Relaxed structures: FePt2Co

In FePt2Co, every Co atom was replaced by Mn, Cu or Pd. Each began in the structure of FePt2Co, and the atoms and the lattice relaxed within its symmetry.

FePt2Mn (P4/mmm), spin-polarized, not the ground state, relaxed in PBEsol (VASP):
{"group": "P4/mmm", "cell": {"a": 3.844, "c": 3.684}, "sites": [["Fe", "1a", 0, 0, 0], ["Mn", "1c", 0.5, 0.5, 0], ["Pt", "2e", 0, 0.5, 0.5]]}

FePt2Pd (P4/mmm), held on the lattice of FePt2Co, spin-polarized, relaxed in PBEsol (VASP):
{"group": "P4/mmm", "cell": {"a": 3.774, "c": 3.699}, "sites": [["Fe", "1a", 0, 0, 0], ["Pd", "1c", 0.5, 0.5, 0], ["Pt", "2e", 0, 0.5, 0.5]]}
